Relaxed structures: UAu2

In UAu2, every Au atom was replaced by Si, Ga or Hg. Each began in the structure of UAu2, and the atoms and the lattice relaxed within its symmetry.

USi2 (P6/mmm), unstable to distortion according to a learned potential, relaxed in PBEsol (our DFT code) (doubtful: the cell's symmetry or starting geometry may have kept it from a lower structure):
{"group": "P6/mmm", "cell": {"a": 4.509, "c": 2.705}, "sites": [["Si", "2d", "1/3", "2/3", 0.5], ["U", "1a", 0, 0, 0]]}

USi2 (P6/mmm), unstable to distortion according to a learned potential, relaxed in r2SCAN (VASP) (doubtful: the cell's symmetry or starting geometry may have kept it from a lower structure):
{"group": "P6/mmm", "cell": {"a": 4.555, "c": 2.706}, "sites": [["Si", "2d", "1/3", "2/3", 0.5], ["U", "1a", 0, 0, 0]]}

USi2 (P6/mmm), unstable to distortion according to a learned potential, relaxed in HSE06 (our DFT code) (doubtful: it relaxed to a cell whose proportions differ from the given one's by over 8%):
{"group": "P6/mmm", "cell": {"a": 4.674, "c": 2.518}, "sites": [["Si", "2d", "1/3", "2/3", 0.5], ["U", "1a", 0, 0, 0]]}
